Relaxed structures: Ge2CrMoTe6

In a sheet of Ge2CrMoTe6, every Ge atom was replaced by Sn or Pb. Each began in the structure of Ge2CrMoTe6, and the atoms and the in-plane lattice relaxed within its symmetry.

A sheet of Sn2CrMoTe6, spin-polarized, unstable to distortion according to a learned potential, relaxed in PBE (GPAW):
10
Lattice="7.1405 0 0 -3.5703 6.1839 0 0 0 16.5766" pbc="T T F"
Te 1.369 2.433 6.536
Te -2.147 3.782 6.536
Te 0.779 6.153 6.536
Sn 0 0 6.905
Mo 3.57 2.061 8.288
Cr 0 4.123 8.288
Sn 0 0 9.672
Te -1.369 2.433 10.04
Te 2.147 3.782 10.04
Te -0.779 6.153 10.04

A sheet of Pb2CrMoTe6, spin-polarized, unstable to distortion according to a learned potential, relaxed in PBE (GPAW):
10
Lattice="7.0451 0 0 -3.5226 6.1012 0 0 0 16.7266" pbc="T T F"
Te 1.567 2.759 6.57
Te -1.916 3.365 6.57
Te 0.349 6.078 6.57
Pb 0 0 6.802
Mo 3.523 2.034 8.363
Cr 0 4.067 8.363
Pb 0 0 9.924
Te -1.567 2.759 10.156
Te 1.916 3.365 10.156
Te -0.349 6.078 10.156

A sheet of Sn2CrMoTe6, held on the lattice of Ge2CrMoTe6, spin-polarized, relaxed in PBE (GPAW):
10
Lattice="6.9622 0 0 -3.4811 6.0294 0 0 0 16.4898" pbc="T T F"
Te 1.355 2.416 6.43
Te -2.066 3.648 6.43
Te 0.712 5.995 6.43
Sn 0 0 6.859
Mo 3.481 2.01 8.245
Cr 0 4.02 8.245
Sn 0 0 9.631
Te -1.355 2.416 10.059
Te 2.066 3.648 10.059
Te -0.712 5.995 10.059
